Orthorhombic Li3Ho2GdPb3 from first principles

The starting structure is that of HoPdGe (Imm2), with the Ho on one of its sites replaced by Gd, Ge replaced by Pb, and Pd replaced by Li.

VASP relaxed the atoms and the lattice in PBE+U, with PBE PAW potentials (Li_sv, Gd, Ho_3, Pb_d), a 520 eV cutoff, Gaussian smearing of 0.1 eV, U = 6 eV on Gd f and 6×6×6 k-points along the computed cell's own vectors. The spins are collinear and spin–orbit coupling is left out, so no moment has an orbital part. An atom's moment is the part within a sphere round it, so the atoms' moments needn't add up to the cell's. In a test, a search of spin orders like the one below ended with antiparallel spins for three in four known antiferromagnets, and with parallel ones for seven in eight ferromagnets.

Computing times, on virtual CPUs of a shared Intel Xeon server
Method | k-points | Work | Runs | Total CPU time
PBE+U (VASP) | 6×6×6 | 1 cell of 18 atoms, relaxed | 7 | 25 h
A total includes any relaxation, mostly from another method's geometry, and further runs for band edges, spin states, other properties or references, whose cells and meshes can differ.

The 4f electrons of Ho are frozen in the core, as in Ho³⁺, so no computed moment includes theirs. By Hund's rules the free ion has 10 μB, from spin and orbit together, and a crystal's field can lower that. The PBE+U formation energy is against the pure elements, each relaxed by the same method, and has no fitted corrections. In a test on known compounds, such values lay typically 0.05 eV per atom from measured enthalpies, and over 0.18 in one case of ten. It doesn't show whether the crystal is stable against other compounds.

Net spin moment of the 18-atom cell, without the 4f electrons of Ho: PBE+U gives 14.85 μB
Formation energy: PBE+U gives −0.459 eV/atom
Volume: PBE+U gives 24.22 Å³ per atom

In PBE+U the state given has parallel spins, and no gap or one of under 0.1 eV. Its spins started with sizes of 7 μB on Gd. The crystal was first relaxed from a start with parallel spins, and one other pattern of signs was then tried at that geometry. The first state is the one given. The other had antiparallel spins that cancel, and lay 3 meV per atom of Gd above it. So small a difference leaves the true order open. The relaxation kept the symmetry of the atoms and their starting spins. Any distortions of under 0.02 Å were then averaged out.

The crystal is orthorhombic (Imm2). Its 18-atom cell in JSON:
{"lattice_angstrom": [[-4.8013, 0.0, 0.0], [0.0, 0.0, -8.331], [2.4007, -10.9008, -4.1655]], "species": ["Li", "Li", "Li", "Li", "Li", "Li", "Gd", "Gd", "Ho", "Ho", "Ho", "Ho", "Pb", "Pb", "Pb", "Pb", "Pb", "Pb"], "fractional": [[0.9038, 0.9228, 0.8076], [0.0962, 0.7304, 0.1924], [0.7423, 0.419, 0.4846], [0.2577, 0.9036, 0.5154], [0.5896, 0.2388, 0.1792], [0.4104, 0.418, 0.8208], [0.6675, 0.8326, 0.335], [0.3325, 0.1676, 0.665], [0.8332, 0.6556, 0.6664], [0.1668, 0.322, 0.3336], [0.0, 0.5048, 0.0], [0.5, 0.9834, 0.0], [0.9188, 0.243, 0.8376], [0.0812, 0.0806, 0.1624], [0.7498, 0.0785, 0.4996], [0.2502, 0.5781, 0.5004], [0.5881, 0.5714, 0.1763], [0.4119, 0.7477, 0.8237]]}

Spin moments in μB, without the 4f electrons of Ho, in the same order of atoms:
PBE+U: 0.00 0.00 0.00 0.00 0.00 0.00 6.99 6.99 0.01 0.01 0.01 0.07 0.00 0.00 −0.03 −0.03 −0.01 −0.01